Relaxed structures: SrZn2P2

Films of SrZn2P2 with (11-20) faces were cut to different thicknesses. Each has the bulk's composition, and bare surfaces. Indices refer to the conventional cell of the ordered crystal (P-3m1). The in-plane lattice was held at the bulk's, and all atoms relaxed.

SrZn2P2 (P-3m1), relaxed in HSE06 (VASP):
{"group": "P-3m1", "cell": {"a": 4.101, "c": 7.111}, "sites": [["P", "2d", "1/3", "2/3", 0.2741], ["Sr", "1a", 0, 0, 0], ["Zn", "2d", "1/3", "2/3", 0.6292]]}

The (11-20) surface of SrZn2P2 (P-3m1), 4.0 Å film, relaxed in HSE06 (VASP):
10
Lattice="7.1154 0 0 0 7.0996 0 0 0 15.0233" pbc="T T F"
P 5.19 1.156 6.452
P 1.926 5.944 6.452
Sr 0 3.55 6.559
Zn 2.743 1.011 6.859
Zn 4.372 6.089 6.859
Zn 4.372 2.539 8.164
Zn 2.743 4.561 8.164
Sr 0 0 8.464
P 1.926 2.394 8.571
P 5.19 4.706 8.571

The (11-20) surface of SrZn2P2 (P-3m1), 4.0 Å film, relaxed in PBEsol (GPAW):
10
Lattice="7.0244 0 0 0 7.009 0 0 0 15.0233" pbc="T T F"
P 5.129 1.133 6.437
P 1.895 5.876 6.437
Sr 0 3.505 6.56
Zn 2.709 1.001 6.884
Zn 4.315 6.008 6.884
Zn 4.315 2.504 8.14
Zn 2.709 4.505 8.14
Sr 0 0 8.463
P 1.895 2.371 8.587
P 5.129 4.638 8.587

The (11-20) surface of SrZn2P2 (P-3m1), 4.0 Å film, relaxed in r2SCAN (VASP):
10
Lattice="7.1047 0 0 0 7.0665 0 0 0 15.0233" pbc="T T F"
P 5.175 1.141 6.455
Sr 0 3.533 6.538
P 1.929 5.926 6.455
Zn 2.745 1 6.887
Zn 4.36 6.066 6.887
Zn 4.36 2.533 8.136
Zn 2.745 4.533 8.136
Sr 0 0 8.485
P 1.929 2.392 8.568
P 5.175 4.674 8.568

The (11-20) surface of SrZn2P2 (P-3m1), 6.1 Å film, relaxed in HSE06 (VASP):
15
Lattice="7.1154 0 0 0 7.0996 0 0 0 17.0466" pbc="T T F"
P 5.093 1.204 6.399
Sr 0 3.55 6.381
P 2.022 5.895 6.399
Zn 2.764 1.027 6.832
Zn 4.351 6.073 6.832
Sr 0 0 8.523
Zn 4.653 2.284 8.523
P 1.821 2.47 8.523
P 5.294 4.63 8.523
Zn 2.462 4.816 8.523
Zn 2.764 1.027 10.215
Zn 4.351 6.073 10.215
P 5.093 1.204 10.648
P 2.022 5.895 10.648
Sr 0 3.55 10.666

The (11-20) surface of SrZn2P2 (P-3m1), 6.1 Å film, relaxed in PBEsol (GPAW):
15
Lattice="7.0244 0 0 0 7.009 0 0 0 17.0466" pbc="T T F"
P 5.036 1.183 6.408
Sr 0 3.505 6.391
P 1.989 5.826 6.408
Zn 2.729 1.017 6.861
Zn 4.296 5.992 6.861
Sr 0 0 8.523
Zn 4.578 2.239 8.523
P 1.81 2.456 8.523
P 5.214 4.553 8.523
Zn 2.447 4.77 8.523
Zn 2.729 1.017 10.186
Zn 4.296 5.992 10.186
P 5.036 1.183 10.639
P 1.989 5.826 10.639
Sr 0 3.505 10.655

The (11-20) surface of SrZn2P2 (P-3m1), 6.1 Å film, relaxed in r2SCAN (VASP):
15
Lattice="7.1047 0 0 0 7.0665 0 0 0 17.0466" pbc="T T F"
P 5.072 1.2 6.411
Sr 0 3.533 6.368
P 2.033 5.867 6.411
Zn 2.759 1.013 6.854
Zn 4.345 6.054 6.854
Sr 0 0 8.523
Zn 4.635 2.279 8.523
P 1.831 2.459 8.523
P 5.273 4.607 8.523
Zn 2.469 4.787 8.523
Zn 2.759 1.013 10.192
Zn 4.345 6.054 10.192
P 5.072 1.2 10.636
P 2.033 5.867 10.636
Sr 0 3.533 10.678

The (11-20) surface of SrZn2P2 (P-3m1), 8.1 Å film, relaxed in HSE06 (VASP):
20
Lattice="7.1154 0 0 0 7.0996 0 0 0 19.0699" pbc="T T F"
P 5.097 1.215 6.413
Sr 0 3.55 6.439
P 2.019 5.884 6.413
Zn 2.764 1.02 6.807
Zn 4.351 6.079 6.807
Sr 0 0 8.373
Zn 4.533 2.336 8.503
P 1.894 2.425 8.507
P 5.222 4.674 8.507
Zn 2.583 4.764 8.503
P 5.222 1.125 10.563
Zn 2.583 1.214 10.567
Zn 4.533 5.886 10.567
P 1.894 5.975 10.563
Sr 0 3.55 10.697
Zn 4.351 2.529 12.262
Zn 2.764 4.57 12.262
Sr 0 0 12.63
P 2.019 2.334 12.656
P 5.097 4.765 12.656

The (11-20) surface of SrZn2P2 (P-3m1), 8.1 Å film, relaxed in PBEsol (GPAW):
20
Lattice="7.0244 0 0 0 7.009 0 0 0 19.0699" pbc="T T F"
P 5.032 1.199 6.431
P 1.993 5.81 6.431
Sr 0 3.505 6.467
Zn 2.725 1.01 6.847
Zn 4.3 5.999 6.847
Sr 0 0 8.384
Zn 4.472 2.297 8.514
P 1.874 2.403 8.53
P 5.151 4.606 8.53
Zn 2.553 4.712 8.514
P 5.151 1.101 10.54
P 1.874 5.908 10.54
Zn 2.553 1.208 10.556
Zn 4.472 5.801 10.556
Sr 0 3.505 10.686
Zn 4.3 2.494 12.223
Zn 2.725 4.515 12.223
Sr 0 0 12.603
P 1.993 2.306 12.639
P 5.032 4.703 12.639

The (11-20) surface of SrZn2P2 (P-3m1), 8.1 Å film, relaxed in r2SCAN (VASP):
20
Lattice="7.1047 0 0 0 7.0665 0 0 0 19.0699" pbc="T T F"
P 5.075 1.209 6.423
Sr 0 3.533 6.428
P 2.03 5.857 6.423
Zn 2.762 1.009 6.831
Zn 4.343 6.057 6.831
Sr 0 0 8.377
Zn 4.53 2.332 8.504
P 1.904 2.411 8.515
Zn 2.574 4.734 8.504
P 5.2 4.656 8.515
P 5.2 1.122 10.554
Zn 2.574 1.201 10.566
P 1.904 5.944 10.554
Zn 4.53 5.865 10.566
Sr 0 3.533 10.693
Zn 4.343 2.524 12.239
Zn 2.762 4.542 12.239
Sr 0 0 12.642
P 2.03 2.324 12.647
P 5.075 4.742 12.647
